Ta5Mo (C2/m)

Ta5Mo was derived from V5Mo (C2/m) by replacing V by Ta.

Method
Structure relaxed by r2SCAN in our DFT code. Relaxed separately: the hybrid HSE06 (our DFT code), PBEsol (our DFT code) and the machine-learned potential PET-OMat-S.

Computing times, on virtual CPUs of a shared AMD EPYC server
Method | k-points | One run
r2SCAN (our DFT code) | 11×11×10 | 2.3 min on 1 CPU
PBEsol (our DFT code) | 11×11×10 | 1.6 min on 1 CPU
OFR2 (VASP) | 11×11×10 | not given
r2SCAN+rVV10 (our DFT code) | 11×11×10 | 1.8 min on 1 CPU
HSE06 (our DFT code) | 9×9×8 | 82 s on 8 CPUs
HISS (our DFT code) | 9×9×8 | 91 s on 8 CPUs
PET-OMat-S | n/a | under 1 s on 1 CPU
PBEsol+DMFT (w2dynamics) | 8×8×8 | not given
One run is the wall time to compute the 6-atom cell from scratch, at fixed geometry with those k-points, plus any analysis of its bands, orbitals and charges, which differs between methods. DMFT's k-points and times are for primitive cells, which can have fewer atoms, and one run covers its bands and all the iterations of its loop.

HSE06 tends to make a metal's bands too wide and its moments too large, so a GGA is often nearer to measurement. The density of states is a broadened average over interpolated bands, and can be 20% or more from the value at the Fermi level itself.

Structure
The crystal is monoclinic (C2/m). Its primitive cell in POSCAR format:
Ta5Mo
1.0
4.9185 -2.3127 0.0475
4.9185 2.3127 0.0475
-3.3033 0 4.6101
Ta Mo
5 1
Direct
0 0 0
0.3249 0.3249 0.67
0.6751 0.6751 0.33
0.3412 0.3412 0.1836
0.6588 0.6588 0.8164
0 0 0.5

Stability
At 0 K, r2SCAN finds no imaginary vibration at the zone centre.

Properties
Property | r2SCAN | HSE06 | PBEsol | PET-OMat-S
Formation energy (eV/atom) | −0.069 | −0.090 | −0.062 | −0.066
Volume per atom (Å³) | 17.60 | 17.63 | 17.23 | 17.82
Bulk modulus (GPa) | n/a | 213 | 217 | 196
Density of states at E_F (states/eV per atom) | 0.99 | 0.80 | 1.06 | n/a
Shear modulus (GPa) | n/a | 79 | 71 | 48
Debye temperature from elasticity (K) | n/a | 288 | 272 | 226
Highest phonon at Γ (cm⁻¹) | 210 | 220 | 206 | 190

It has no band gap in r2SCAN, and the states at the Fermi level are mainly Ta d. It has none in HSE06 or HISS either. Dynamical mean-field theory (PBEsol+DMFT in w2dynamics; U = 3.2 eV and J = 0.53 eV on Mo d) describes the paramagnet at 600 K. Such results depend on U and J. The paramagnet is a Fermi liquid. It has a mass enhancement of 1.0 and no large unscreened d moment.